Crystal record: Pt3AuBi2Sn2 (P3m1)

This crystal was derived from Pd2BiSb (P-6m2; itself made from BiPd by substitution) by replacing Sb by Sn, then replacing Pd by Pt, then replacing 25% of the Pt by Au in an ordered pattern. Its cell repeats the parent's along one axis only, so it is a superlattice, whose gap and energy can be far from those of a well-mixed alloy.

Method
The DFT code relaxed the cell in PBE, with the DFT code's soft PAW datasets, plane waves to 420 eV, Gaussian smearing of 0.1 eV. A copy was also relaxed with the machine-learned potential PET-MAD-S 1.6.

Computing times, on virtual CPUs of a shared Intel Xeon (Granite Rapids) server
Method | k-points | One run
PBE | 10×10×3 | 2.7 min on 1 CPU
PET-MAD-S 1.6 | n/a | under 1 s on 1 CPU
One run is the wall time to compute the 8-atom cell from scratch, at fixed geometry with those k-points, plus any analysis of its bands, orbitals and charges, which differs between methods.

The density of states is a broadened average over interpolated bands, and can be 20% or more from the value at the Fermi level itself.

Structure
{"space_group": "P3m1 (No. 156)", "abc_angstrom": [4.368, 4.368, 11.167], "angles": [90, 90, 120], "sites": [["Au", "1a", 0, 0, 0.1224], ["Pt", "1a", 0, 0, 0.6242], ["Pt", "1a", 0, 0, 0.3816], ["Pt", "1a", 0, 0, 0.8754], ["Sn", "1b", 0.3333, 0.6667, 0.9841], ["Sn", "1b", 0.3333, 0.6667, 0.5022], ["Bi", "1c", 0.6667, 0.3333, 0.2632], ["Bi", "1c", 0.6667, 0.3333, 0.7468]]}

Properties
Method | Formation energy (eV/atom) | Volume per atom (Å³) | Bulk modulus (GPa) | Density of states within 0.4 eV of E_F (states/eV per atom)
PBE | −0.316 | 23.06 | n/a | 0.48
PET-MAD-S 1.6 | −0.331 | 22.41 | 96 | n/a

It has no band gap in PBE.

Stability
At 0 K, PET-MAD-S 1.6 finds no imaginary vibration in a supercell of 32 atoms.